Relaxed structures: La2TiNbGe2

Biaxial strain was applied to La2TiNbGe2 in the (001) plane. Positive strain is tensile. The atoms and the rest of the lattice relaxed, so that the only stress is the imposed one.

La2TiNbGe2 (P-4m2), relaxed in AM05 (VASP):
{"group": "P-4m2", "cell": {"a": 4.054, "c": 8.239}, "sites": [["Ge", "2g", 0, 0.5, 0.7807], ["La", "2g", 0, 0.5, 0.3484], ["Nb", "1b", 0.5, 0.5, 0], ["Ti", "1a", 0, 0, 0]]}

La2TiNbGe2 (P-4m2), relaxed in r2SCAN+D3(BJ)+SOC (our DFT code):
{"group": "P-4m2", "cell": {"a": 4.083, "c": 8.296}, "sites": [["Ge", "2g", 0, 0.5, 0.7804], ["La", "2g", 0, 0.5, 0.347], ["Nb", "1b", 0.5, 0.5, 0], ["Ti", "1a", 0, 0, 0]]}

La2TiNbGe2 (P-4m2), relaxed in HISS (our DFT code):
{"group": "P-4m2", "cell": {"a": 4.088, "c": 8.637}, "sites": [["Ge", "2g", 0, 0.5, 0.7924], ["La", "2g", 0, 0.5, 0.3312], ["Nb", "1b", 0.5, 0.5, 0], ["Ti", "1a", 0, 0, 0]]}

La2TiNbGe2 (P-4m2), relaxed in HSE06 (our DFT code):
{"group": "P-4m2", "cell": {"a": 4.095, "c": 8.575}, "sites": [["Ge", "2g", 0, 0.5, 0.7895], ["La", "2g", 0, 0.5, 0.3339], ["Nb", "1b", 0.5, 0.5, 0], ["Ti", "1a", 0, 0, 0]]}

La2TiNbGe2 (P-4m2), -1% biaxial strain in the (001) plane, relaxed in r2SCAN (our DFT code):
{"group": "P-4m2", "cell": {"a": 4.064, "c": 8.531}, "sites": [["Ge", "2g", 0, 0.5, 0.7851], ["La", "2g", 0, 0.5, 0.3415], ["Nb", "1b", 0.5, 0.5, 0], ["Ti", "1a", 0, 0, 0]]}

La2TiNbGe2 (P-4m2), -1% biaxial strain in the (001) plane, relaxed in PBEsol (our DFT code):
{"group": "P-4m2", "cell": {"a": 4.015, "c": 8.313}, "sites": [["Ge", "2g", 0, 0.5, 0.7806], ["La", "2g", 0, 0.5, 0.3505], ["Nb", "1b", 0.5, 0.5, 0], ["Ti", "1a", 0, 0, 0]]}

La2TiNbGe2 (P-4m2), -1% biaxial strain in the (001) plane, relaxed in AM05 (VASP):
{"group": "P-4m2", "cell": {"a": 4.013, "c": 8.331}, "sites": [["Ge", "2g", 0, 0.5, 0.7815], ["La", "2g", 0, 0.5, 0.3489], ["Nb", "1b", 0.5, 0.5, 0], ["Ti", "1a", 0, 0, 0]]}

La2TiNbGe2 (P-4m2), -1% biaxial strain in the (001) plane, relaxed in r2SCAN+D3(BJ)+SOC (our DFT code):
{"group": "P-4m2", "cell": {"a": 4.042, "c": 8.376}, "sites": [["Ge", "2g", 0, 0.5, 0.7812], ["La", "2g", 0, 0.5, 0.3478], ["Nb", "1b", 0.5, 0.5, 0], ["Ti", "1a", 0, 0, 0]]}

La2TiNbGe2 (P-4m2), -1% biaxial strain in the (001) plane, relaxed in HISS (our DFT code):
{"group": "P-4m2", "cell": {"a": 4.048, "c": 8.732}, "sites": [["Ge", "2g", 0, 0.5, 0.7942], ["La", "2g", 0, 0.5, 0.331], ["Nb", "1b", 0.5, 0.5, 0], ["Ti", "1a", 0, 0, 0]]}

La2TiNbGe2 (P-4m2), -1% biaxial strain in the (001) plane, relaxed in HSE06 (our DFT code):
{"group": "P-4m2", "cell": {"a": 4.054, "c": 8.662}, "sites": [["Ge", "2g", 0, 0.5, 0.791], ["La", "2g", 0, 0.5, 0.3341], ["Nb", "1b", 0.5, 0.5, 0], ["Ti", "1a", 0, 0, 0]]}

La2TiNbGe2 (P-4m2), +1% biaxial strain in the (001) plane, relaxed in r2SCAN (our DFT code):
{"group": "P-4m2", "cell": {"a": 4.146, "c": 8.361}, "sites": [["Ge", "2g", 0, 0.5, 0.7826], ["La", "2g", 0, 0.5, 0.3407], ["Nb", "1b", 0.5, 0.5, 0], ["Ti", "1a", 0, 0, 0]]}

La2TiNbGe2 (P-4m2), +1% biaxial strain in the (001) plane, relaxed in PBEsol (our DFT code):
{"group": "P-4m2", "cell": {"a": 4.096, "c": 8.089}, "sites": [["Ge", "2g", 0, 0.5, 0.779], ["La", "2g", 0, 0.5, 0.3507], ["Nb", "1b", 0.5, 0.5, 0], ["Ti", "1a", 0, 0, 0]]}

La2TiNbGe2 (P-4m2), +1% biaxial strain in the (001) plane, relaxed in AM05 (VASP):
{"group": "P-4m2", "cell": {"a": 4.094, "c": 8.12}, "sites": [["Ge", "2g", 0, 0.5, 0.7797], ["La", "2g", 0, 0.5, 0.3489], ["Nb", "1b", 0.5, 0.5, 0], ["Ti", "1a", 0, 0, 0]]}

La2TiNbGe2 (P-4m2), +1% biaxial strain in the (001) plane, relaxed in r2SCAN+D3(BJ)+SOC (our DFT code):
{"group": "P-4m2", "cell": {"a": 4.124, "c": 8.191}, "sites": [["Ge", "2g", 0, 0.5, 0.7795], ["La", "2g", 0, 0.5, 0.3475], ["Nb", "1b", 0.5, 0.5, 0], ["Ti", "1a", 0, 0, 0]]}

La2TiNbGe2 (P-4m2), +1% biaxial strain in the (001) plane, relaxed in HISS (our DFT code):
{"group": "P-4m2", "cell": {"a": 4.13, "c": 8.531}, "sites": [["Ge", "2g", 0, 0.5, 0.7901], ["La", "2g", 0, 0.5, 0.3322], ["Nb", "1b", 0.5, 0.5, 0], ["Ti", "1a", 0, 0, 0]]}

La2TiNbGe2 (P-4m2), +1% biaxial strain in the (001) plane, relaxed in HSE06 (our DFT code):
{"group": "P-4m2", "cell": {"a": 4.136, "c": 8.484}, "sites": [["Ge", "2g", 0, 0.5, 0.7877], ["La", "2g", 0, 0.5, 0.3342], ["Nb", "1b", 0.5, 0.5, 0], ["Ti", "1a", 0, 0, 0]]}

La2TiNbGe2 (P-4m2), +2% biaxial strain in the (001) plane, relaxed in r2SCAN (our DFT code):
{"group": "P-4m2", "cell": {"a": 4.187, "c": 8.229}, "sites": [["Ge", "2g", 0, 0.5, 0.7812], ["La", "2g", 0, 0.5, 0.3422], ["Nb", "1b", 0.5, 0.5, 0], ["Ti", "1a", 0, 0, 0]]}

La2TiNbGe2 (P-4m2), +2% biaxial strain in the (001) plane, relaxed in PBEsol (our DFT code):
{"group": "P-4m2", "cell": {"a": 4.137, "c": 7.97}, "sites": [["Ge", "2g", 0, 0.5, 0.7786], ["La", "2g", 0, 0.5, 0.3512], ["Nb", "1b", 0.5, 0.5, 0], ["Ti", "1a", 0, 0, 0]]}

La2TiNbGe2 (P-4m2), +2% biaxial strain in the (001) plane, relaxed in AM05 (VASP):
{"group": "P-4m2", "cell": {"a": 4.134, "c": 7.99}, "sites": [["Ge", "2g", 0, 0.5, 0.779], ["La", "2g", 0, 0.5, 0.3498], ["Nb", "1b", 0.5, 0.5, 0], ["Ti", "1a", 0, 0, 0]]}

La2TiNbGe2 (P-4m2), +2% biaxial strain in the (001) plane, relaxed in r2SCAN+D3(BJ)+SOC (our DFT code):
{"group": "P-4m2", "cell": {"a": 4.164, "c": 8.057}, "sites": [["Ge", "2g", 0, 0.5, 0.7789], ["La", "2g", 0, 0.5, 0.3491], ["Nb", "1b", 0.5, 0.5, 0], ["Ti", "1a", 0, 0, 0]]}

La2TiNbGe2 (P-4m2), +2% biaxial strain in the (001) plane, relaxed in HISS (our DFT code):
{"group": "P-4m2", "cell": {"a": 4.17, "c": 8.445}, "sites": [["Ge", "2g", 0, 0.5, 0.7888], ["La", "2g", 0, 0.5, 0.3322], ["Nb", "1b", 0.5, 0.5, 0], ["Ti", "1a", 0, 0, 0]]}

La2TiNbGe2 (P-4m2), +2% biaxial strain in the (001) plane, relaxed in HSE06 (our DFT code):
{"group": "P-4m2", "cell": {"a": 4.177, "c": 8.396}, "sites": [["Ge", "2g", 0, 0.5, 0.7861], ["La", "2g", 0, 0.5, 0.3342], ["Nb", "1b", 0.5, 0.5, 0], ["Ti", "1a", 0, 0, 0]]}

La2TiNbGe2 (P-4m2), +2% biaxial strain in the (001) plane, other dimensions held, relaxed in r2SCAN (our DFT code):
{"group": "P-4m2", "cell": {"a": 4.187, "c": 8.453}, "sites": [["Ge", "2g", 0, 0.5, 0.7856], ["La", "2g", 0, 0.5, 0.3353], ["Nb", "1b", 0.5, 0.5, 0], ["Ti", "1a", 0, 0, 0]]}

La2TiNbGe2 (P-4m2), +2% biaxial strain in the (001) plane, other dimensions held, relaxed in PBEsol (our DFT code):
{"group": "P-4m2", "cell": {"a": 4.137, "c": 8.216}, "sites": [["Ge", "2g", 0, 0.5, 0.7818], ["La", "2g", 0, 0.5, 0.3446], ["Nb", "1b", 0.5, 0.5, 0], ["Ti", "1a", 0, 0, 0]]}

La2TiNbGe2 (P-4m2), +2% biaxial strain in the (001) plane, other dimensions held, relaxed in AM05 (VASP):
{"group": "P-4m2", "cell": {"a": 4.134, "c": 8.242}, "sites": [["Ge", "2g", 0, 0.5, 0.7826], ["La", "2g", 0, 0.5, 0.343], ["Nb", "1b", 0.5, 0.5, 0], ["Ti", "1a", 0, 0, 0]]}

La2TiNbGe2 (P-4m2), +2% biaxial strain in the (001) plane, other dimensions held, relaxed in r2SCAN+D3(BJ)+SOC (our DFT code):
{"group": "P-4m2", "cell": {"a": 4.164, "c": 8.296}, "sites": [["Ge", "2g", 0, 0.5, 0.7819], ["La", "2g", 0, 0.5, 0.3417], ["Nb", "1b", 0.5, 0.5, 0], ["Ti", "1a", 0, 0, 0]]}

La2TiNbGe2 (P-4m2), +2% biaxial strain in the (001) plane, other dimensions held, relaxed in HISS (our DFT code):
{"group": "P-4m2", "cell": {"a": 4.17, "c": 8.636}, "sites": [["Ge", "2g", 0, 0.5, 0.7941], ["La", "2g", 0, 0.5, 0.3271], ["Nb", "1b", 0.5, 0.5, 0], ["Ti", "1a", 0, 0, 0]]}

La2TiNbGe2 (P-4m2), +2% biaxial strain in the (001) plane, other dimensions held, relaxed in HSE06 (our DFT code):
{"group": "P-4m2", "cell": {"a": 4.177, "c": 8.576}, "sites": [["Ge", "2g", 0, 0.5, 0.7912], ["La", "2g", 0, 0.5, 0.3293], ["Nb", "1b", 0.5, 0.5, 0], ["Ti", "1a", 0, 0, 0]]}
